Relaxed structures: SrAlSiH

The outermost plane of H on both faces of a (11-20) film of SrAlSiH was replaced by F, Cl or Br. The film has 16 atoms in its cell. They relaxed, at the in-plane lattice that an earlier step gave it.

A (11-20) film of SrAlSiH, about 8 Å thick, relaxed in PBEsol:
16
Lattice="4.796 0 0 0 7.2863 0 0 0 19.3101" pbc="T T F"
H 3.31 1.915 5.298
Sr 0.02 3.779 6.444
Si 2.402 5.875 6.415
Al 2.692 0.947 6.503
Si 2.347 2.334 8.476
Al 2.623 4.831 8.623
H 4.44 4.763 8.651
Sr 0.178 7.131 8.665
Sr 0.178 3.488 10.645
H 4.44 1.12 10.659
Al 2.623 1.187 10.687
Si 2.347 5.977 10.834
Al 2.692 4.59 12.807
Sr 0.02 0.136 12.866
Si 2.402 2.232 12.895
H 3.31 5.558 14.012

A (11-20) film of SrAlSiH, about 8 Å thick, with F for the outermost H, relaxed in PBEsol:
16
Lattice="4.796 0 0 0 7.2863 0 0 0 21.7149" pbc="T T F"
F 3.485 1.927 6.566
Sr 4.767 3.786 7.619
Si 2.356 5.873 7.614
Al 2.702 0.913 7.764
Si 2.303 2.35 9.686
Al 2.615 4.84 9.821
H 4.42 4.763 9.848
Sr 0.159 7.121 9.896
Sr 0.159 3.478 11.818
H 4.42 1.12 11.867
Al 2.615 1.197 11.894
Si 2.303 5.993 12.028
Al 2.702 4.556 13.95
Sr 4.767 0.143 14.096
Si 2.356 2.23 14.101
F 3.485 5.57 15.149

A (11-20) film of SrAlSiH, about 8 Å thick, with Cl for the outermost H, relaxed in PBEsol:
16
Lattice="4.796 0 0 0 7.2863 0 0 0 21.7149" pbc="T T F"
Cl 2.61 2.253 6.012
Sr 0.197 3.74 7.535
Si 2.518 5.833 7.588
Al 2.608 0.872 7.792
Si 2.493 2.297 9.726
H 4.585 4.703 9.799
Al 2.767 4.788 9.786
Sr 0.233 7.089 9.888
Sr 0.233 3.445 11.827
Al 2.767 1.145 11.929
H 4.585 1.06 11.916
Si 2.493 5.94 11.989
Al 2.608 4.515 13.923
Si 2.518 2.19 14.127
Sr 0.197 0.097 14.18
Cl 2.61 5.896 15.703

A (11-20) film of SrAlSiH, about 8 Å thick, with Br for the outermost H, relaxed in PBEsol:
16
Lattice="4.796 0 0 0 7.2863 0 0 0 21.7149" pbc="T T F"
Br 2.602 2.256 5.812
Sr 0.196 3.751 7.538
Si 2.519 5.828 7.606
Al 2.611 0.863 7.789
Si 2.492 2.299 9.712
H 4.586 4.704 9.811
Al 2.77 4.785 9.8
Sr 0.236 7.087 9.886
Sr 0.236 3.443 11.829
Al 2.77 1.142 11.914
H 4.586 1.061 11.904
Si 2.492 5.942 12.002
Al 2.611 4.507 13.926
Si 2.519 2.185 14.109
Sr 0.196 0.108 14.177
Br 2.602 5.9 15.903
